Relaxed structures: TiSTe

Sheets with different numbers of (0001) layers were taken from layered TiSTe, stacked as in the bulk. Indices refer to the conventional cell of the ordered crystal (P3m1). Each sheet stands free in vacuum, and its atoms and in-plane lattice relaxed.

A sheet of TiSTe (P3m1), 1 layer, relaxed in rVV10:
3
Lattice="3.6259 0 0 -1.8129 3.1401 0 0 0 16.1346" pbc="T T F"
Te 0 0 6.501
Ti 0 2.093 8.416
S 1.813 1.047 9.624

A sheet of TiSTe (P3m1), 2 layers, relaxed in rVV10:
6
Lattice="3.6233 0 0 -1.8117 3.1379 0 0 0 22.4436" pbc="T T F"
Te 0 0 6.486
Ti 0 2.092 8.396
S 1.812 1.046 9.621
Te 0 0 12.822
Ti 0 2.092 14.737
S 1.812 1.046 15.948

A sheet of TiSTe (P3m1), 3 layers, relaxed in rVV10:
9
Lattice="3.6225 0 0 -1.8112 3.1371 0 0 0 28.7527" pbc="T T F"
Te 0 0 6.476
Ti 0 2.091 8.386
S 1.811 1.046 9.612
Te 0 0 12.808
Ti 0 2.091 14.716
S 1.811 1.046 15.944
Te 0 0 19.141
Ti 0 2.091 21.056
S 1.811 1.046 22.267

A sheet of TiSTe (P3m1), 4 layers, relaxed in rVV10:
12
Lattice="3.6224 0 0 -1.8112 3.1371 0 0 0 35.0617" pbc="T T F"
Te 0 0 6.475
Ti 0 2.091 8.385
S 1.811 1.046 9.611
Te 0 0 12.804
Ti 0 2.091 14.711
S 1.811 1.046 15.939
Te 0 0 19.122
Ti 0 2.091 21.03
S 1.811 1.046 22.258
Te 0 0 25.451
Ti 0 2.091 27.366
S 1.811 1.046 28.577
